Relaxed structures: Ca3IrIn3Ge2

Films of Ca3IrIn3Ge2 with (10-10) faces were cut to different thicknesses. Each has the bulk's composition, and bare surfaces. Indices refer to the conventional cell of the ordered crystal (P-62m). The in-plane lattice was held at the bulk's, and all atoms relaxed.

Ca3IrIn3Ge2 (P-62m), relaxed in PBEsol:
{"group": "P-62m", "cell": {"a": 7.3, "c": 4.334}, "sites": [["Ca", "3f", 0, 0.4126, 0], ["Ge", "2d", "1/3", "2/3", 0.5], ["In", "3g", 0, 0.7563, 0.5], ["Ir", "1a", 0, 0, 0]]}

The (10-10) surface of Ca3IrIn3Ge2 (P-62m), 6.3 Å film, relaxed in r2SCAN:
9
Lattice="7.3527 0 0 0 4.3767 0 0 0 18.2164" pbc="T T F"
Ca 5.235 0 6.541
Ge 7.297 2.188 6.862
In 2.702 2.188 7.545
Ca 0.698 0 9.108
Ir 3.682 0 9.108
In 5.59 2.188 9.108
In 2.702 2.188 10.671
Ge 7.297 2.188 11.355
Ca 5.235 0 11.675

The (10-10) surface of Ca3IrIn3Ge2 (P-62m), 6.3 Å film, relaxed in PBEsol:
9
Lattice="7.3003 0 0 0 4.3341 0 0 0 18.2164" pbc="T T F"
Ca 5.178 0 6.568
Ge 7.258 2.167 6.845
In 2.685 2.167 7.555
Ca 0.687 0 9.108
Ir 3.67 0 9.108
In 5.553 2.167 9.108
In 2.685 2.167 10.661
Ge 7.258 2.167 11.372
Ca 5.178 0 11.648

The (10-10) surface of Ca3IrIn3Ge2 (P-62m), 12.6 Å film, relaxed in r2SCAN:
18
Lattice="7.3527 0 0 0 4.3767 0 0 0 24.5384" pbc="T T F"
Ca 5.297 0 6.517
Ge 7.278 2.188 6.95
In 2.657 2.188 7.575
Ir 3.668 0 8.987
Ca 0.668 0 9.089
In 5.503 2.188 9.069
In 2.826 2.188 10.631
Ge 0.003 2.188 11.242
Ca 5.188 0 11.675
Ca 1.511 0 12.864
Ge 3.679 2.188 13.296
In 6.502 2.188 13.907
Ca 4.345 0 15.449
In 1.827 2.188 15.47
Ir 7.344 0 15.552
In 6.333 2.188 16.964
Ge 3.602 2.188 17.588
Ca 1.62 0 18.021

The (10-10) surface of Ca3IrIn3Ge2 (P-62m), 12.6 Å film, relaxed in PBEsol:
18
Lattice="7.3003 0 0 0 4.3341 0 0 0 24.5384" pbc="T T F"
Ca 5.227 0 6.564
Ge 7.234 2.167 6.948
In 2.635 2.167 7.606
Ir 3.654 0 9.021
Ca 0.659 0 9.112
In 5.472 2.167 9.09
In 2.801 2.167 10.645
Ge 0.009 2.167 11.25
Ca 5.159 0 11.682
Ca 1.509 0 12.857
Ge 3.66 2.167 13.289
In 6.451 2.167 13.893
Ca 4.309 0 15.426
In 1.822 2.167 15.448
Ir 0.004 0 15.518
In 6.285 2.167 16.932
Ge 3.584 2.167 17.59
Ca 1.577 0 17.974

The (10-10) surface of Ca3IrIn3Ge2 (P-62m), 19.0 Å film, relaxed in r2SCAN:
27
Lattice="7.3527 0 0 0 4.3767 0 0 0 30.8604" pbc="T T F"
Ca 5.295 0 6.508
Ge 7.285 2.188 6.935
In 2.658 2.188 7.563
Ir 3.673 0 8.995
Ca 0.66 0 9.068
In 5.502 2.188 9.059
In 2.814 2.188 10.615
Ge 0 2.188 11.229
Ca 5.197 0 11.677
Ca 1.511 0 12.825
Ge 3.686 2.188 13.304
In 6.456 2.188 13.891
Ir 0.01 0 15.43
Ca 4.315 0 15.43
In 1.789 2.188 15.43
In 6.456 2.188 16.969
Ge 3.686 2.188 17.557
Ca 1.511 0 18.036
Ca 5.197 0 19.184
Ge 0 2.188 19.632
In 2.814 2.188 20.245
Ca 0.66 0 21.792
In 5.502 2.188 21.801
Ir 3.673 0 21.865
In 2.658 2.188 23.298
Ge 7.285 2.188 23.926
Ca 5.295 0 24.352

The (10-10) surface of Ca3IrIn3Ge2 (P-62m), 19.0 Å film, relaxed in PBEsol:
27
Lattice="7.3003 0 0 0 4.3341 0 0 0 30.8604" pbc="T T F"
Ca 5.223 0 6.573
Ge 7.239 2.167 6.952
In 2.639 2.167 7.611
Ir 3.657 0 9.044
Ca 0.652 0 9.111
In 5.47 2.167 9.1
In 2.79 2.167 10.649
Ge 0.003 2.167 11.25
Ca 5.165 0 11.702
Ca 1.502 0 12.84
Ge 3.661 2.167 13.318
In 6.413 2.167 13.893
Ir 0.006 0 15.43
Ca 4.29 0 15.43
In 1.779 2.167 15.43
In 6.413 2.167 16.967
Ge 3.661 2.167 17.543
Ca 1.502 0 18.021
Ca 5.165 0 19.158
Ge 0.003 2.167 19.61
In 2.79 2.167 20.212
Ca 0.652 0 21.749
Ir 3.657 0 21.817
In 5.47 2.167 21.76
In 2.639 2.167 23.249
Ge 7.239 2.167 23.908
Ca 5.223 0 24.287
